Crystal record: Zr3CN2 (P-3m1)

This crystal was modelled from Nb3CN2 (P-3m1; itself made from NbN by substitution) by replacing Nb by Zr.

The geometry is from PBE (VASP, 520 eV cutoff) under symmetry constraints. Values from the machine-learned potential PET-OMat-S follow a separate relaxation.

Computing times, on virtual CPUs of a shared server
Method | k-points | One run
PBE (VASP) | 13×13×5 | 1.8 min on 1 CPU
r2SCAN (VASP) | 13×13×5 | 5 min on 2 CPUs
PET-OMat-S | n/a | under 1 s on 1 CPU
One run is the wall time to compute the 6-atom cell from scratch, at fixed geometry with those k-points, plus any analysis of its bands, orbitals and charges, which differs between methods.

The density of states is a broadened average over interpolated bands, and can be 20% or more from the value at the Fermi level itself. The formation energy's elemental references include diamond-cubic C.

{"space_group": "P-3m1 (No. 164)", "abc_angstrom": [3.283, 3.283, 8.016], "angles": [90, 90, 120], "sites": [["C", "1a", 0, 0, 0], ["N", "2d", 0.6667, 0.3333, 0.3391], ["Zr", "2d", 0.3333, 0.6667, 0.1647], ["Zr", "1b", 0, 0, 0.5]]}

At 0 K, PET-OMat-S finds no imaginary vibration in a supercell of 24 atoms.

Property | PBE | PET-OMat-S
Formation energy (eV/atom) | −1.514 | −1.552
Volume per atom (Å³) | 12.47 | 12.47
Bulk modulus (GPa) | n/a | 229
Density of states at E_F (states/eV per atom) | 0.31 | n/a

It has no band gap in PBE, and the states at the Fermi level are mainly Zr d.